Trigonal HfCrC from first principles

HfCrC was derived from HfMoC (P3m1; itself made from Ta2C by substitution) by replacing Mo by Cr.

How was it computed?
The geometry is from PBEsol (VASP, 520 eV cutoff) under symmetry constraints. Values from the machine-learned potential PET-OMat-S follow a separate relaxation.

Computing times, on virtual CPUs of a shared server
Method | k-points | One run
PBEsol (VASP) | 14×14×8 | 1.7 min on 1 CPU
r2SCAN (VASP) | 14×14×8 | 5.9 min on 1 CPU
PET-OMat-S | n/a | under 1 s on 1 CPU
One run is the wall time to compute the 3-atom cell from scratch, at fixed geometry with those k-points, plus any analysis of its bands, orbitals and charges, which differs between methods.

The formation energy's elemental references include diamond-cubic C. The plasma energy is the unscreened one, from the bands' slopes on the Fermi surface, which was sampled on a fine grid of its own, and not on the k-mesh. It is not the plasmon's energy, which is shifted by transitions between bands. Among metals that have been measured, Drude fits to optical data mostly come within 10% of such values for simple and noble metals. They are up to about 40% lower for transition metals and their compounds, and lower still for strongly correlated ones. The mean over directions is a root mean square, and can be far from the value in any one direction: here the values in the basal plane and along c differ by a factor of up to 1.5. Spin-orbit coupling can matter with Hf: in tests on metals with 5d elements, it lowered the plasma energy by 5% typically and 17% at most. Bulk HfCrC was computed with parallel spins. At its relaxed geometry under PBEsol, the lower of two antiparallel starts ends within 15 meV per magnetic atom, so the true order is left open.

What does the calculation predict?
Formation energy (eV/atom): PBEsol gives −0.298, PET-OMat-S gives −0.294
Spin moment per atom (μB): PBEsol gives 0.21
Volume per atom (Å³): PBEsol gives 12.54, PET-OMat-S gives 12.98
Drude plasma energy (mean over directions), in eV: PBEsol gives 3.22

It has no band gap in PBEsol, and the states at the Fermi level are mainly Cr d. r2SCAN in the program VASP disagrees on the spin moment per atom, giving 0.53 μB. All-electron LDA in the program FLEUR disagrees on the spin moment per atom, giving 0.00 μB.

What is known of its stability?
At 0 K, PET-OMat-S finds no imaginary vibration in a supercell of 24 atoms.

Where are the atoms?
The crystal is trigonal (P3m1). Its primitive cell in fractional coordinates:
a, b, c = 3.035, 3.035, 4.715 Å; α, β, γ = 90°, 90°, 120°
C 0 0 0.0303
Cr 0.3333 0.6667 0.2338
Hf 0.6667 0.3333 0.7359